Tetragonal Zr8Cu2GaPd from first principles

Zr8Cu2GaPd was modelled from Zr4CuGa (I422) by replacing 50% of the Ga by Pd in an ordered pattern.

Method
The geometry is from r2SCAN (VASP, 500 eV cutoff) under symmetry constraints. Single-point runs followed with AM05 (VASP). Values from PBEsol (Quantum ESPRESSO) and the machine-learned potential SevenNet-0 follow a separate relaxation.

Computing times, on virtual CPUs of a shared Intel Xeon server
Method | k-points | One run
r2SCAN (VASP) | 7×5×5 | not given
r2SCAN (GPAW) | 7×5×5 | 6.2 min on 8 CPUs
PBEsol (Quantum ESPRESSO) | 7×5×5 | not given
AM05 (VASP) | 7×5×5 | not given
SevenNet-0 | n/a | under 1 s on 1 CPU
PBEsol+DMFT (w2dynamics) | 8×6×6 | not given
One run is the wall time to compute the 12-atom cell from scratch, at fixed geometry with those k-points, plus any analysis of its bands, orbitals and charges, which differs between methods. DMFT's k-points and times are for primitive cells, which can have fewer atoms, and one run covers its bands and all the iterations of its loop.

The density of states is a broadened average over interpolated bands, and can be 20% or more from the value at the Fermi level itself.

Structure
data_Zr8Cu2GaPd
_symmetry_space_group_name_H-M 'P422'
_symmetry_Int_Tables_number 89
_cell_length_a 6.779
_cell_length_b 6.779
_cell_length_c 5.133
_cell_angle_alpha 90
_cell_angle_beta 90
_cell_angle_gamma 90
loop_
_atom_site_label
_atom_site_fract_x
_atom_site_fract_y
_atom_site_fract_z
Cu1 0 0 0
Cu2 0.5 0.5 0.5
Pd1 0 0 0.5
Ga1 0.5 0.5 0
Zr1 0.1559 0.3434 0.2466

Stability
At 0 K, SevenNet-0 finds no imaginary vibration in a supercell of 24 atoms. Its r2SCAN energy of mixing from Zr4CuGa and Zr4CuPd in the I422 structure is +17 meV/atom.

Properties
Property | r2SCAN | PBEsol | SevenNet-0 | AM05
Formation energy (eV/atom) | −0.296 | −0.302 | −0.274 | n/a
Volume per atom (Å³) | 19.66 | 18.98 | 19.88 | n/a
Bulk modulus (GPa) | n/a | n/a | 125 | n/a
Density of states within 0.4 eV of E_F (states/eV per atom) | 1.16 | 1.20 | n/a | 1.26

It has no band gap in r2SCAN, and the states at the Fermi level are mainly Zr d. Dynamical mean-field theory (PBEsol+DMFT in w2dynamics; U = 5.1 eV and J = 0.7 eV on Pd d) describes the paramagnet at 600 K. Such results depend on U and J. The paramagnet is a Fermi liquid. It has a mass enhancement of 1.0 and no large unscreened d moment.